Orthorhombic Ba4Pd4Te3Se from first principles

Ba4Pd4Te3Se was modelled from BaPdTe (P63/mmc) by replacing 25% of the Te by Se in an ordered pattern.

How was it computed?
Our DFT code relaxed the cell in r2SCAN, with our DFT code's soft PAW datasets, plane waves to 500 eV, Gaussian smearing of 0.1 eV. A copy was also relaxed with the hybrid HSE06 (our DFT code) and PBEsol (our DFT code).

Computing times, on virtual CPUs of a shared AMD EPYC server
Method | k-points | One run
r2SCAN (our DFT code) | 6×6×6 | 2.9 min on 2 CPUs
PBEsol (our DFT code) | 6×6×6 | 2.6 min on 1 CPU
HSE06 (our DFT code) | 6×6×6 | 1.7 min on 16 CPUs
One run is the wall time to compute the 12-atom cell from scratch, at fixed geometry with those k-points, plus any analysis of its bands, orbitals and charges, which differs between methods.

Spin-orbit coupling is left out of the properties listed below, though the crystal holds Te. The density of states is a broadened average over interpolated bands, and can be 20% or more from the value at the Fermi level itself.

Where are the atoms?
{"space_group": "Imm2 (No. 44)", "abc_angstrom": [4.68, 18.022, 8.108], "angles": [90, 90, 90], "sites": [["Pd", "4d", 0, 0.249, 0.6664], ["Pd", "2a", 0, 0, 0.3278], ["Pd", "2b", 0, 0.5, 0.3409], ["Se", "2b", 0.5, 0, 0.167], ["Te", "2a", 0, 0, 0.6663], ["Te", "4d", 0, 0.2532, 0.3331], ["Ba", "4d", 0, 0.121, 0.0081], ["Ba", "4d", 0, 0.3762, 0.9913]]}

What is known of its stability?
At 0 K, r2SCAN finds no imaginary vibration at the zone centre. Its r2SCAN energy of mixing from BaPdTe and BaPdSe in the P63/mmc structure is +7 meV/atom.

What does the calculation predict?
Property | r2SCAN | HSE06 | PBEsol
Band gap (eV) | 0.17 | 0.60 | 0.00
Formation energy (eV/atom) | −1.374 | −1.472 | −1.218
Volume per atom (Å³) | 28.49 | 28.38 | 27.25
Density of states within 0.4 eV of E_F (states/eV per atom) | n/a | n/a | 0.18

The r2SCAN gap is so narrow that the bands may be crossed or inverted. GAM in the program VASP disagrees on the volume per atom, giving 30.79 Å³.